Relaxed structures: AlB2P3

Films of AlB2P3 with (11-20) faces were cut to different thicknesses. Each has the bulk's composition, and bare surfaces. Indices refer to the conventional cell of the ordered crystal (P3m1). On the cubic axes of the simpler crystal in which B and Al aren't told apart, (11-20) is of the type {110}. The in-plane lattice was held at the bulk's, and all atoms relaxed.

The (11-20) surface of AlB2P3 (P3m1), 3.4 Å film, relaxed in PBE (VASP):
12
Lattice="8.6448 0 0 0 5.9137 0 0 0 14.7069" pbc="T T F"
P 1.135 1.043 6.029
P 6.385 3.252 6.636
P 3.653 5.043 6.67
B 2.786 0.808 7.004
Al 8.641 2.737 7.154
B 5.496 4.859 7.163
B 5.496 1.902 7.544
Al 8.641 5.693 7.553
B 2.786 3.765 7.703
P 3.653 2.086 8.037
P 6.385 0.295 8.071
P 1.135 4 8.678

The (11-20) surface of AlB2P3 (P3m1), 5.1 Å film, relaxed in PBE (VASP):
18
Lattice="8.6448 0 0 0 5.9137 0 0 0 16.4138" pbc="T T F"
P 1.1 0.874 6.032
P 6.18 3.055 6.507
P 3.664 5.003 6.52
Al 8.553 2.794 6.626
B 2.824 0.832 6.895
B 5.52 4.82 7.014
Al 0.218 0.247 8.207
P 6.381 0.197 8.207
P 3.622 2.06 8.207
B 5.625 2.059 8.207
P 1.073 4.014 8.207
B 3.039 3.978 8.207
B 5.52 4.82 9.4
B 2.824 0.832 9.519
Al 8.553 2.794 9.788
P 6.18 3.055 9.907
P 3.664 5.003 9.893
P 1.1 0.874 10.382

The (11-20) surface of AlB2P3 (P3m1), 6.8 Å film, relaxed in PBE (VASP):
24
Lattice="8.6448 0 0 0 5.9137 0 0 0 18.1207" pbc="T T F"
P 1.151 0.909 5.945
Al 8.553 2.768 6.633
P 6.183 3.04 6.566
P 3.629 4.98 6.618
B 2.833 0.838 6.928
B 5.489 4.805 7.049
Al 0.1 0.132 7.949
P 6.329 0.133 8.223
P 3.632 2.029 8.24
B 5.631 2.022 8.224
B 2.987 3.942 8.242
P 1.03 3.97 8.211
P 1.03 1.013 9.91
B 2.987 0.985 9.879
P 6.329 3.09 9.897
P 3.632 4.986 9.881
B 5.631 4.979 9.896
Al 0.1 3.088 10.172
B 5.489 1.849 11.071
B 2.833 3.795 11.193
P 3.629 2.023 11.503
Al 8.553 5.725 11.487
P 6.183 0.083 11.555
P 1.151 3.866 12.175

The (11-20) surface of AlB2P3 (P3m1), 8.5 Å film, relaxed in PBE (VASP):
30
Lattice="8.6448 0 0 0 5.9137 0 0 0 19.8276" pbc="T T F"
P 1.153 0.87 5.919
Al 8.553 2.734 6.577
P 6.179 3.025 6.589
P 3.642 4.977 6.6
B 2.814 0.826 6.933
B 5.486 4.79 7.078
Al 0.102 0.122 7.952
P 1.058 3.971 8.09
P 6.329 0.13 8.259
P 3.612 2.024 8.262
B 5.599 2.02 8.261
B 3.02 3.961 8.266
P 0.998 0.987 9.914
B 2.975 1.011 9.914
P 6.216 2.995 9.914
Al 8.613 3.045 9.914
P 3.639 4.972 9.914
B 5.653 4.969 9.914
P 6.329 0.13 11.569
P 3.612 2.024 11.565
B 5.599 2.02 11.567
B 3.02 3.961 11.561
P 1.058 3.971 11.737
Al 0.102 0.122 11.875
B 5.486 4.79 12.749
B 2.814 0.826 12.895
P 6.179 3.025 13.239
P 3.642 4.977 13.228
Al 8.553 2.734 13.251
P 1.153 0.87 13.909
